Crystal record: Mg2Zn4S5Se (P1)

Mg2Zn4S5Se was derived from Zn6S5Se (R3; itself made from ZnS by substitution) by replacing 33.3% of the Zn by Mg in an ordered pattern.

Method
HSE06: hybrid DFT (VASP), gave the structure
r2SCAN: meta-GGA DFT (VASP), relaxed for itself

Computing times, on virtual CPUs of a shared AMD EPYC server
Method | k-points | One run
HSE06 (VASP) | 3×3×3 | 10 min on 16 CPUs
r2SCAN (VASP) | 5×5×5 | 3.4 min on 16 CPUs
HLE17 (VASP) | 5×5×5 | 7.7 min on 6 CPUs
SOGGA11-X (VASP) | 3×3×3 | 7.9 min on 16 CPUs
One run is the wall time to compute the 12-atom cell from scratch, at fixed geometry with those k-points, plus any analysis of its bands, orbitals and charges, which differs between methods. Semilocal runs correct the energies, forces and stresses of HSE06 (VASP) for a coarse k-mesh, and a single run's time leaves them out.

The formation energy's elemental references include the S8 molecule. The HSE06 k-mesh is coarse, which can put its gap about 0.05 eV off.

Properties
Property | HSE06 | r2SCAN
Band gap (eV) | 3.54 | 3.04
Formation energy (eV/atom) | −1.122 | −1.172
Volume per atom (Å³) | 21.36 | 21.07

In HSE06 the gap is direct; the conduction edge is mainly S s and Zn s. SOGGA11-X typically makes a semiconductor's gap 1.6 eV too wide. The hybrid SOGGA11-X in the program VASP disagrees on the band gap, giving 5.45 eV.

Stability
At 0 K, the machine-learned potential MACE-MPA-0 finds no imaginary vibration at the zone centre. Its HSE06 energy of mixing from Zn6S5Se and Mg6S5Se in the R3 structure is +4 meV/atom.

Structure
data_Mg2Zn4S5Se
_symmetry_space_group_name_H-M 'P1'
_symmetry_Int_Tables_number 1
_cell_length_a 6.796
_cell_length_b 6.81
_cell_length_c 7.497
_cell_angle_alpha 63.09
_cell_angle_beta 63.1
_cell_angle_gamma 60.07
loop_
_atom_site_label
_atom_site_fract_x
_atom_site_fract_y
_atom_site_fract_z
S1 0.4705 0.7802 0.6224
S2 0.2827 0.3023 0.1259
S3 0.1242 0.4685 0.6298
S4 0.782 0.1278 0.6189
S5 0.623 0.6143 0.1285
Zn1 0.3491 0.655 0.9926
Mg1 0.1627 0.1663 0.5096
Zn2 0.0004 0.3474 0.9992
Zn3 0.8345 0.8299 0.5052
Mg2 0.6516 0.0004 0.9992
Zn4 0.4991 0.4989 0.4989
Se1 0.9702 0.9588 0.1198